KScSn2O6 (P4/mmm)

This crystal was modelled from KScHf2O6 (P4/mmm; itself made from SrRuO3 by substitution) by replacing Hf by Sn.

We optimised the atoms and lattice with plane-wave PBE in VASP, keeping the symmetry. We then ran the hybrid HSE06 (our DFT code) on the result. For comparison we relaxed it with the machine-learned potential MACE-MPA-0+D3(BJ).

Computing times, on virtual CPUs of a shared Intel Xeon (Granite Rapids) server
Method | k-points | One run
PBE (VASP) | 6×6×3 | not given
r2SCAN (our DFT code) | 6×6×3 | 19 s on 1 CPU
HSE06 (our DFT code) | 4×4×2 | 3 min on 1 CPU
MACE-MPA-0+D3(BJ) | n/a | 1.7 s on 1 CPU
One run is the wall time to compute the 10-atom cell from scratch, at fixed geometry with those k-points, plus any analysis of its bands, orbitals and charges, which differs between methods.

A machine-learned potential finds that this structure, once disturbed, distorts and gains at least 221 meV per atom. The HSE06 k-mesh misses a band edge, which was reached by a step of 0.14 eV along the PBE bands.

{"space_group": "P4/mmm (No. 123)", "abc_angstrom": [4.033, 4.033, 8.136], "angles": [90, 90, 90], "sites": [["O", "1a", 0, 0, 0], ["O", "4i", 0, 0.5, 0.2983], ["O", "1b", 0, 0, 0.5], ["K", "1c", 0.5, 0.5, 0], ["Sc", "1d", 0.5, 0.5, 0.5], ["Sn", "2g", 0, 0, 0.2519]]}

Property | Method and value
Band gap (eV) | PBE gives 1.22, HSE06 gives 2.67
Formation energy (eV/atom) | PBE gives −1.814, MACE-MPA-0+D3(BJ) gives −2.075
Volume per atom (Å³) | PBE gives 13.24, MACE-MPA-0+D3(BJ) gives 12.92
Harmonic-mean electron mass (m_e) | PBE gives 0.214

In PBE the gap is indirect; the valence edge is mainly O p; the conduction edge is mainly Sn s and O s. r2SCAN in our DFT code disagrees on the harmonic-mean electron mass, giving 0.379 m_e.

At 0 K, MACE-MPA-0+D3(BJ) finds it unstable, with imaginary vibration at the zone centre (down to 265i cm⁻¹).